Relaxed structures: BaPd4B

One point defect at a time was put into BaPd4B: B vacancy; Ba vacancy; Pd interstitial. The perfect cell has 24 atoms. Its lattice was held, and the atoms relaxed.

BaPd4B (Pnma), relaxed in r2SCAN:
{"group": "Pnma", "cell": {"a": 6.141, "b": 5.639, "c": 12.066}, "sites": [["B", "4c", 0.0973, 0.25, 0.5517], ["Ba", "4c", 0.1855, 0.25, 0.1646], ["Pd", "4c", 0.0632, 0.75, 0.0595], ["Pd", "4c", 0.1085, 0.25, 0.7323], ["Pd", "8d", 0.1661, 0.5059, 0.4186]]}

BaPd4B (Pnma), relaxed in PBEsol:
{"group": "Pnma", "cell": {"a": 6.074, "b": 5.579, "c": 11.928}, "sites": [["B", "4c", 0.0973, 0.25, 0.5513], ["Ba", "4c", 0.1848, 0.25, 0.1651], ["Pd", "4c", 0.0612, 0.75, 0.0586], ["Pd", "4c", 0.1114, 0.25, 0.7328], ["Pd", "8d", 0.1666, 0.5053, 0.4173]]}

BaPd4B (Pnma), relaxed in r2SCAN+rVV10:
{"group": "Pnma", "cell": {"a": 6.106, "b": 5.608, "c": 12.0}, "sites": [["B", "4c", 0.0975, 0.25, 0.5517], ["Ba", "4c", 0.1856, 0.25, 0.1652], ["Pd", "4c", 0.0619, 0.75, 0.0588], ["Pd", "4c", 0.1096, 0.25, 0.7329], ["Pd", "8d", 0.1664, 0.5053, 0.4177]]}

A neutral B vacancy in BaPd4B (Pnma), 24-atom cell, relaxed in r2SCAN:
23
Lattice="0 -5.6391 0 -6.1409 0 0 0 0 -12.0661" pbc="T T T"
Pd -0.47 -4.229 -11.387
Pd -4.067 -5.594 -11.053
Pd -4.067 -2.864 -11.053
Ba -1.133 -1.41 -10.157
Pd -2.388 -4.229 -9.252
Pd -5.533 -4.229 -8.852
Ba -4.209 -1.41 -8.066
Pd -1.038 -5.609 -7.01
Pd -1.038 -2.849 -7.01
Pd -3.487 -4.229 -6.801
B -5.555 -4.229 -6.677
B -0.604 -1.41 -5.403
Pd -2.687 -1.41 -5.295
Pd -5.127 -2.789 -5.054
Pd -5.127 -0.031 -5.054
Ba -1.947 -4.229 -4.043
Pd -0.646 -1.41 -3.224
Pd -3.751 -1.41 -2.795
Ba -4.98 -4.229 -1.888
Pd -2.034 -2.777 -1.026
Pd -2.034 -0.042 -1.026
Pd -5.704 -1.41 -0.707
B -3.591 -1.41 -0.512

A neutral B vacancy in BaPd4B (Pnma), 24-atom cell, relaxed in PBEsol:
23
Lattice="0 -5.5785 0 -6.0737 0 0 0 0 -11.9276" pbc="T T T"
Pd -0.45 -4.184 -11.259
Pd -4.018 -5.531 -10.921
Pd -4.018 -2.836 -10.921
Ba -1.114 -1.395 -10.027
Pd -2.348 -4.184 -9.15
Pd -5.449 -4.184 -8.758
Ba -4.156 -1.395 -7.983
Pd -1.029 -5.551 -6.945
Pd -1.029 -2.816 -6.945
Pd -3.434 -4.184 -6.711
B -5.494 -4.184 -6.594
B -0.598 -1.395 -5.346
Pd -2.671 -1.395 -5.244
Pd -5.068 -2.762 -4.981
Pd -5.068 -0.027 -4.981
Ba -1.933 -4.184 -3.987
Pd -0.659 -1.395 -3.179
Pd -3.725 -1.395 -2.764
Ba -4.937 -4.184 -1.877
Pd -2.01 -2.757 -1.019
Pd -2.01 -0.032 -1.019
Pd -5.664 -1.395 -0.685
B -3.559 -1.395 -0.516

A neutral B vacancy in BaPd4B (Pnma), 24-atom cell, relaxed in r2SCAN+rVV10:
23
Lattice="0 -5.6078 0 -6.1058 0 0 0 0 -11.9998" pbc="T T T"
Pd -0.463 -4.206 -11.328
Pd -4.042 -5.562 -10.986
Pd -4.042 -2.849 -10.986
Ba -1.126 -1.402 -10.09
Pd -2.369 -4.206 -9.203
Pd -5.492 -4.206 -8.812
Ba -4.186 -1.402 -8.029
Pd -1.033 -5.581 -6.983
Pd -1.033 -2.83 -6.983
Pd -3.458 -4.206 -6.755
B -5.522 -4.206 -6.64
B -0.601 -1.402 -5.374
Pd -2.679 -1.402 -5.275
Pd -5.096 -2.777 -5.015
Pd -5.096 -0.027 -5.015
Ba -1.936 -4.206 -4.014
Pd -0.65 -1.402 -3.199
Pd -3.734 -1.402 -2.784
Ba -4.954 -4.206 -1.887
Pd -2.022 -2.769 -1.025
Pd -2.022 -0.035 -1.025
Pd -5.683 -1.402 -0.693
B -3.573 -1.402 -0.512

A neutral Ba vacancy in BaPd4B (Pnma), 24-atom cell, relaxed in r2SCAN:
23
Lattice="0 -5.6391 0 -6.1409 0 0 0 0 -12.0661" pbc="T T T"
B -2.47 -4.229 -11.432
Pd -0.393 -4.229 -11.342
Pd -4.104 -5.601 -11.115
Pd -4.104 -2.857 -11.115
Ba -1.131 -1.41 -10.098
Pd -2.463 -4.229 -9.241
Pd -5.415 -4.229 -8.808
Ba -4.18 -1.41 -7.97
Pd -0.996 -5.584 -6.975
Pd -0.996 -2.874 -6.975
B -5.478 -4.229 -6.638
Pd -3.388 -4.229 -6.549
B -0.613 -1.41 -5.383
Pd -2.668 -1.41 -5.303
Pd -5.134 -2.764 -5.038
Pd -5.134 -0.056 -5.038
Pd -0.785 -1.41 -3.262
Pd -3.681 -1.41 -2.804
Ba -5.072 -4.229 -2.238
Pd -2.062 -2.793 -0.993
Pd -2.062 -0.027 -0.993
Pd -5.751 -1.41 -0.785
B -3.671 -1.41 -0.658

A neutral Ba vacancy in BaPd4B (Pnma), 24-atom cell, relaxed in PBEsol:
23
Lattice="0 -5.5785 0 -6.0737 0 0 0 0 -11.9276" pbc="T T T"
B -2.443 -4.184 -11.306
Pd -0.377 -4.184 -11.222
Pd -4.061 -5.546 -10.967
Pd -4.061 -2.822 -10.967
Ba -1.112 -1.395 -9.974
Pd -2.411 -4.184 -9.125
Pd -5.341 -4.184 -8.716
Ba -4.126 -1.395 -7.888
Pd -0.985 -5.531 -6.917
Pd -0.985 -2.837 -6.917
B -5.418 -4.184 -6.558
Pd -3.337 -4.184 -6.474
Pd -2.655 -1.395 -5.254
B -0.607 -1.395 -5.33
Pd -5.075 -2.739 -4.967
Pd -5.075 -0.05 -4.967
Pd -0.787 -1.395 -3.217
Pd -3.669 -1.395 -2.78
Ba -5.025 -4.184 -2.198
Pd -2.041 -2.765 -0.996
Pd -2.041 -0.024 -0.996
Pd -5.705 -1.395 -0.761
B -3.634 -1.395 -0.64

A neutral Ba vacancy in BaPd4B (Pnma), 24-atom cell, relaxed in r2SCAN+rVV10:
23
Lattice="0 -5.6078 0 -6.1058 0 0 0 0 -11.9998" pbc="T T T"
B -2.455 -4.206 -11.369
Pd -0.385 -4.206 -11.289
Pd -4.082 -5.574 -11.042
Pd -4.082 -2.837 -11.042
Ba -1.126 -1.402 -10.035
Pd -2.442 -4.206 -9.179
Pd -5.378 -4.206 -8.768
Ba -4.154 -1.402 -7.935
Pd -0.988 -5.557 -6.95
Pd -0.988 -2.855 -6.95
B -5.438 -4.206 -6.602
Pd -3.353 -4.206 -6.493
B -0.611 -1.402 -5.355
Pd -2.661 -1.402 -5.283
Pd -5.106 -2.753 -4.998
Pd -5.106 -0.051 -4.998
Pd -0.79 -1.402 -3.238
Pd -3.672 -1.402 -2.798
Ba -5.043 -4.206 -2.22
Pd -2.052 -2.782 -1.003
Pd -2.052 -0.021 -1.003
Pd -5.728 -1.402 -0.772
B -3.652 -1.402 -0.655

A neutral Pd interstitial in BaPd4B (Pnma), 24-atom cell, relaxed in r2SCAN:
25
Lattice="0 -5.6391 0 -6.1409 0 0 0 0 -12.0661" pbc="T T T"
B -2.545 -4.229 -11.429
Pd -0.484 -4.229 -11.221
Pd -4.129 -5.636 -11.03
Pd -4.129 -2.822 -11.03
Ba -1.173 -1.41 -10.076
Pd -2.511 -4.229 -9.25
Pd -5.424 -4.229 -8.856
Ba -4.187 -1.41 -8.058
Pd -1.099 -5.598 -7.124
Pd -1.099 -2.86 -7.124
B -5.555 -4.229 -6.792
Pd -3.446 -4.229 -6.68
B -0.711 -1.41 -5.55
Pd -5.19 -2.703 -5.288
Pd -2.704 -1.41 -5.278
Pd -5.19 -0.116 -5.288
Ba -1.224 -4.229 -3.982
Pd -3.74 -4.229 -3.787
Pd -0.626 -1.41 -3.241
Pd -3.79 -1.41 -2.79
Ba -5.08 -4.229 -1.547
Pd -2.097 -2.79 -0.964
Pd -2.097 -0.03 -0.964
Pd -5.809 -1.41 -0.685
B -3.707 -1.41 -0.649

A neutral Pd interstitial in BaPd4B (Pnma), 24-atom cell, relaxed in PBEsol:
25
Lattice="0 -5.5785 0 -6.0737 0 0 0 0 -11.9276" pbc="T T T"
B -2.56 -4.184 -11.332
Pd -0.512 -4.184 -11.09
Pd -4.116 -5.577 -10.905
Pd -4.116 -2.791 -10.905
Ba -1.184 -1.395 -9.956
Pd -2.479 -4.184 -9.143
Pd -5.347 -4.184 -8.758
Ba -4.13 -1.395 -7.962
Pd -1.032 -5.546 -7.049
Pd -1.032 -2.822 -7.049
B -5.441 -4.184 -6.694
Pd -3.351 -4.184 -6.584
B -0.634 -1.395 -5.474
Pd -5.059 -2.687 -5.172
Pd -2.636 -1.395 -5.244
Pd -5.059 -0.102 -5.172
Ba -1.182 -4.184 -4.041
Pd -3.64 -4.184 -3.582
Pd -0.649 -1.395 -3.207
Pd -3.791 -1.395 -2.793
Ba -5.163 -4.184 -1.523
Pd -2.131 -2.774 -1.012
Pd -2.131 -0.016 -1.012
Pd -5.805 -1.395 -0.666
B -3.713 -1.395 -0.656

A neutral Pd interstitial in BaPd4B (Pnma), 24-atom cell, relaxed in r2SCAN+rVV10:
25
Lattice="0 -5.6078 0 -6.1058 0 0 0 0 -11.9998" pbc="T T T"
B -2.549 -4.206 -11.379
Pd -0.495 -4.206 -11.159
Pd -4.119 -2.804 -10.966
Pd -4.119 0 -10.966
Ba -1.18 -1.402 -10.016
Pd -2.496 -4.206 -9.195
Pd -5.387 -4.206 -8.811
Ba -4.16 -1.402 -8.016
Pd -1.07 -5.572 -7.091
Pd -1.07 -2.84 -7.091
B -5.497 -4.206 -6.748
Pd -3.397 -4.206 -6.628
B -0.68 -1.402 -5.517
Pd -2.673 -1.402 -5.261
Pd -5.129 -2.692 -5.235
Pd -5.129 -0.112 -5.235
Ba -1.2 -4.206 -3.998
Pd -3.693 -4.206 -3.702
Pd -0.637 -1.402 -3.218
Pd -3.789 -1.402 -2.795
Ba -5.106 -4.206 -1.535
Pd -2.108 -2.781 -0.988
Pd -2.108 -0.022 -0.988
Pd -5.803 -1.402 -0.672
B -3.706 -1.402 -0.656
